Relaxed structures: WGeSi

Films of WGeSi were cut with (001), (010), (100) or (110) faces. Each has the bulk's composition, and bare surfaces. Indices refer to the conventional cell of the ordered crystal (Cmcm). On the tetragonal axes of the simpler crystal in which Si and Ge aren't told apart, (001) is of the type {110}, (010) is of the type {001}, (100) is of the type {110} and (110) is of the type {112}. The in-plane lattice was held at the bulk's, and all atoms relaxed.

The (010) surface of WGeSi (Cmcm), 12.1 Å film, relaxed in PBE (Quantum ESPRESSO):
18
Lattice="4.6464 0 0 0 4.6534 0 0 0 23.7403" pbc="T T F"
Ge 3.485 2.327 6.22
Si 1.162 0 6.736
W 3.485 0 7.807
W 1.162 2.327 7.906
Si 3.485 2.327 9.046
Ge 1.162 0 9.224
Ge 3.485 0 10.529
Si 1.162 2.327 10.528
W 3.485 2.327 11.808
W 1.162 0 11.932
Si 3.485 0 13.212
Ge 1.162 2.327 13.212
Ge 3.485 2.327 14.517
Si 1.162 0 14.694
W 3.485 0 15.834
W 1.162 2.327 15.933
Si 3.485 2.327 17.004
Ge 1.162 0 17.521

The (100) surface of WGeSi (Cmcm), 9.3 Å film, relaxed in PBE (Quantum ESPRESSO):
24
Lattice="4.6464 0 0 0 8.072 0 0 0 19.9834" pbc="T T F"
Ge 1.162 0.853 6.23
Ge 3.485 7.219 6.23
Si 1.162 3.368 6.538
Si 3.485 4.704 6.538
W 3.485 2.091 6.65
W 1.162 5.981 6.65
Si 3.485 0.673 8.743
Si 1.162 7.399 8.743
W 1.162 1.983 8.85
W 3.485 6.089 8.85
Ge 3.485 3.363 8.869
Ge 1.162 4.709 8.869
Ge 1.162 0.673 11.114
W 3.485 2.053 11.133
W 1.162 6.019 11.133
Ge 3.485 7.399 11.114
Si 1.162 3.363 11.24
Si 3.485 4.709 11.24
W 1.162 1.945 13.333
W 3.485 6.127 13.333
Si 3.485 0.668 13.445
Si 1.162 7.404 13.445
Ge 3.485 3.183 13.753
Ge 1.162 4.889 13.753

The (110) surface of WGeSi (Cmcm), 12.1 Å film, relaxed in PBE (Quantum ESPRESSO):
18
Lattice="4.6464 0 0 0 4.6586 0 0 0 24.4136" pbc="T T F"
Ge 3.485 0.102 6.294
W 1.162 4.144 7.301
Si 3.485 2.924 7.892
Si 1.162 1.76 8.373
W 3.485 0.623 9.186
Ge 1.162 4.108 9.864
Ge 3.485 2.903 10.525
W 1.162 1.727 11.219
Si 3.485 0.587 11.84
Si 1.162 4.047 12.574
W 3.485 2.907 13.195
Ge 1.162 1.731 13.888
Ge 3.485 0.526 14.55
W 1.162 4.011 15.228
Si 3.485 2.874 16.04
Si 1.162 1.71 16.522
W 3.485 0.491 17.113
Ge 1.162 4.532 18.119
